Crystal record: Ga12TeS5Se6 (P31m)

This crystal was derived from Ga2TeSe (P-6m2; itself made from InSe by substitution) by replacing 83.3% of the Te by S in an ordered pattern.

Structure relaxed by PBE+D3(BJ) in the program GPAW. Relaxed separately: the machine-learned potential PET-OMAD-S+D3(BJ).

Computing times, on virtual CPUs of a shared server
Method | k-points | One run
PBE+D3(BJ) (GPAW) | 4×4×1 | 3.3 min on 2 CPUs
PET-OMAD-S+D3(BJ) | n/a | under 1 s on 1 CPU
One run is the wall time to compute the 24-atom cell from scratch, at fixed geometry with those k-points, plus any analysis of its bands, orbitals and charges, which differs between methods.

Spin-orbit coupling is left out of the properties listed below, though the crystal holds Te. The formation energy's elemental references include the S8 molecule.

{"space_group": "P31m (No. 157)", "abc_angstrom": [6.462, 6.462, 15.81], "angles": [90, 90, 120], "sites": [["Ga", "3c", 0, 0.6619, 0.4168], ["Ga", "3c", 0, 0.6502, 0.5719], ["Ga", "2b", 0.3333, 0.6667, 0.0815], ["Ga", "1a", 0, 0, 0.0801], ["Ga", "2b", 0.3333, 0.6667, 0.9268], ["Ga", "1a", 0, 0, 0.9251], ["Se", "3c", 0, 0.3322, 0.1573], ["Se", "3c", 0, 0.3355, 0.8496], ["S", "2b", 0.3333, 0.6667, 0.3491], ["S", "1a", 0, 0, 0.3547], ["S", "2b", 0.3333, 0.6667, 0.64], ["Te", "1a", 0, 0, 0.6585]]}

Method | Band gap (eV) | Formation energy (eV/atom) | Volume per atom (Å³) | Bulk modulus (GPa)
PBE+D3(BJ) | 1.02 | −0.604 | 23.82 | n/a
PET-OMAD-S+D3(BJ) | n/a | −0.575 | 22.17 | 37

In PBE+D3(BJ) the gap is direct in this ordered cell; the valence edge is mainly Se p and S p. Local-orbital revPBE+D3(BJ) in the program CP2K has no result, as it failed a test of convergence.

At 0 K, PET-OMAD-S+D3(BJ) finds no imaginary vibration at the zone centre.